Relaxed structures: Ti3Co3GeSi2

In Ti3Co3GeSi2, every Ti atom was replaced by Nb or Hf. Each began in the structure of Ti3Co3GeSi2, and the atoms and the lattice relaxed within its symmetry.

Nb3Co3GeSi2 (P-6), spin-polarized, relaxed in r2SCAN (VASP):
{"group": "P-6", "cell": {"a": 6.195, "c": 3.67}, "sites": [["Co", "3j", 0.4293, 0.3404, 0], ["Ge", "1a", 0, 0, 0], ["Nb", "3k", 0.0863, 0.339, 0.5], ["Si", "1c", "1/3", "2/3", 0], ["Si", "1f", "2/3", "1/3", 0.5]]}

Hf3Co3GeSi2 (P-6), relaxed in r2SCAN (VASP):
{"group": "P-6", "cell": {"a": 6.263, "c": 3.805}, "sites": [["Co", "3j", 0.4347, 0.3424, 0], ["Ge", "1a", 0, 0, 0], ["Hf", "3k", 0.0945, 0.3383, 0.5], ["Si", "1c", "1/3", "2/3", 0], ["Si", "1f", "2/3", "1/3", 0.5]]}

Hf3Co3GeSi2 (P-6), relaxed in PBEsol (VASP):
{"group": "P-6", "cell": {"a": 6.245, "c": 3.784}, "sites": [["Co", "3j", 0.4344, 0.3421, 0], ["Ge", "1a", 0, 0, 0], ["Hf", "3k", 0.0938, 0.3378, 0.5], ["Si", "1c", "1/3", "2/3", 0], ["Si", "1f", "2/3", "1/3", 0.5]]}

Hf3Co3GeSi2 (P-6), held on the lattice of Ti3Co3GeSi2, relaxed in r2SCAN (VASP):
{"group": "P-6", "cell": {"a": 6.037, "c": 3.695}, "sites": [["Co", "3j", 0.434, 0.3411, 0], ["Ge", "1a", 0, 0, 0], ["Hf", "3k", 0.0952, 0.3374, 0.5], ["Si", "1c", "1/3", "2/3", 0], ["Si", "1f", "2/3", "1/3", 0.5]]}
